Relaxed structures: Hf3ZrCN3

In Hf3ZrCN3, every Zr atom was replaced by Ti, Nb or Ta. Each began in the structure of Hf3ZrCN3, and the atoms and the lattice relaxed within its symmetry.

Hf3ZrCN3 (Immm), relaxed in PBEsol:
{"group": "Immm", "cell": {"a": 4.539, "b": 4.54, "c": 9.104}, "sites": [["C", "2d", 0, 0.5, 0], ["Hf", "2c", 0, 0, 0.5], ["Hf", "4j", 0, 0.5, 0.2459], ["N", "2b", 0, 0.5, 0.5], ["N", "4i", 0, 0, 0.2528], ["Zr", "2a", 0, 0, 0]]}

Hf3ZrCN3 (Immm), relaxed in r2SCAN+SOC:
{"group": "Immm", "cell": {"a": 4.564, "b": 4.566, "c": 9.162}, "sites": [["C", "2d", 0, 0.5, 0], ["Hf", "2c", 0, 0, 0.5], ["Hf", "4j", 0, 0.5, 0.2443], ["N", "2b", 0, 0.5, 0.5], ["N", "4i", 0, 0, 0.2533], ["Zr", "2a", 0, 0, 0]]}

Hf3TiCN3 (Immm), relaxed in PBEsol:
{"group": "Immm", "cell": {"a": 4.444, "b": 4.477, "c": 8.966}, "sites": [["C", "2b", 0, 0.5, 0.5], ["Hf", "2c", 0, 0, 0.5], ["Hf", "4j", 0, 0.5, 0.2525], ["N", "2d", 0, 0.5, 0], ["N", "4i", 0, 0, 0.2492], ["Ti", "2a", 0, 0, 0]]}

Hf3TiCN3 (Immm), relaxed in r2SCAN+SOC:
{"group": "Immm", "cell": {"a": 4.465, "b": 4.502, "c": 9.026}, "sites": [["C", "2b", 0, 0.5, 0.5], ["Hf", "2c", 0, 0, 0.5], ["Hf", "4j", 0, 0.5, 0.2537], ["N", "2d", 0, 0.5, 0], ["N", "4i", 0, 0, 0.2504], ["Ti", "2a", 0, 0, 0]]}

Hf3NbCN3 (Immm), relaxed in PBEsol:
{"group": "Immm", "cell": {"a": 4.475, "b": 4.507, "c": 9.016}, "sites": [["C", "2b", 0, 0.5, 0.5], ["Hf", "2c", 0, 0, 0.5], ["Hf", "4j", 0, 0.5, 0.2528], ["N", "2d", 0, 0.5, 0], ["N", "4i", 0, 0, 0.2537], ["Nb", "2a", 0, 0, 0]]}

Hf3NbCN3 (Immm), relaxed in r2SCAN+SOC:
{"group": "Immm", "cell": {"a": 4.496, "b": 4.535, "c": 9.077}, "sites": [["C", "2b", 0, 0.5, 0.5], ["Hf", "2c", 0, 0, 0.5], ["Hf", "4j", 0, 0.5, 0.2538], ["N", "2d", 0, 0.5, 0], ["N", "4i", 0, 0, 0.2554], ["Nb", "2a", 0, 0, 0]]}

Hf3TaCN3 (Immm), relaxed in PBEsol:
{"group": "Immm", "cell": {"a": 4.473, "b": 4.498, "c": 9.002}, "sites": [["C", "2b", 0, 0.5, 0.5], ["Hf", "2c", 0, 0, 0.5], ["Hf", "4j", 0, 0.5, 0.2532], ["N", "2d", 0, 0.5, 0], ["N", "4i", 0, 0, 0.2509], ["Ta", "2a", 0, 0, 0]]}

Hf3TaCN3 (Immm), relaxed in r2SCAN+SOC:
{"group": "Immm", "cell": {"a": 4.492, "b": 4.523, "c": 9.057}, "sites": [["C", "2b", 0, 0.5, 0.5], ["Hf", "2c", 0, 0, 0.5], ["Hf", "4j", 0, 0.5, 0.2546], ["N", "2d", 0, 0.5, 0], ["N", "4i", 0, 0, 0.2521], ["Ta", "2a", 0, 0, 0]]}

Hf3NbCN3 (Immm), held on the lattice of Hf3ZrCN3, relaxed in r2SCAN:
{"group": "Immm", "cell": {"a": 4.567, "b": 4.567, "c": 9.167}, "sites": [["C", "2d", 0, 0.5, 0], ["Hf", "2c", 0, 0, 0.5], ["Hf", "4j", 0, 0.5, 0.2459], ["N", "2b", 0, 0.5, 0.5], ["N", "4i", 0, 0, 0.2558], ["Nb", "2a", 0, 0, 0]]}

Hf3NbCN3 (Immm), held on the lattice of Hf3ZrCN3, relaxed in PBEsol:
{"group": "Immm", "cell": {"a": 4.539, "b": 4.54, "c": 9.104}, "sites": [["C", "2d", 0, 0.5, 0], ["Hf", "2c", 0, 0, 0.5], ["Hf", "4j", 0, 0.5, 0.2469], ["N", "2b", 0, 0.5, 0.5], ["N", "4i", 0, 0, 0.2541], ["Nb", "2a", 0, 0, 0]]}

Hf3NbCN3 (Immm), held on the lattice of Hf3ZrCN3, relaxed in r2SCAN+SOC:
{"group": "Immm", "cell": {"a": 4.564, "b": 4.566, "c": 9.162}, "sites": [["C", "2d", 0, 0.5, 0], ["Hf", "2c", 0, 0, 0.5], ["Hf", "4j", 0, 0.5, 0.2459], ["N", "2b", 0, 0.5, 0.5], ["N", "4i", 0, 0, 0.2558], ["Nb", "2a", 0, 0, 0]]}
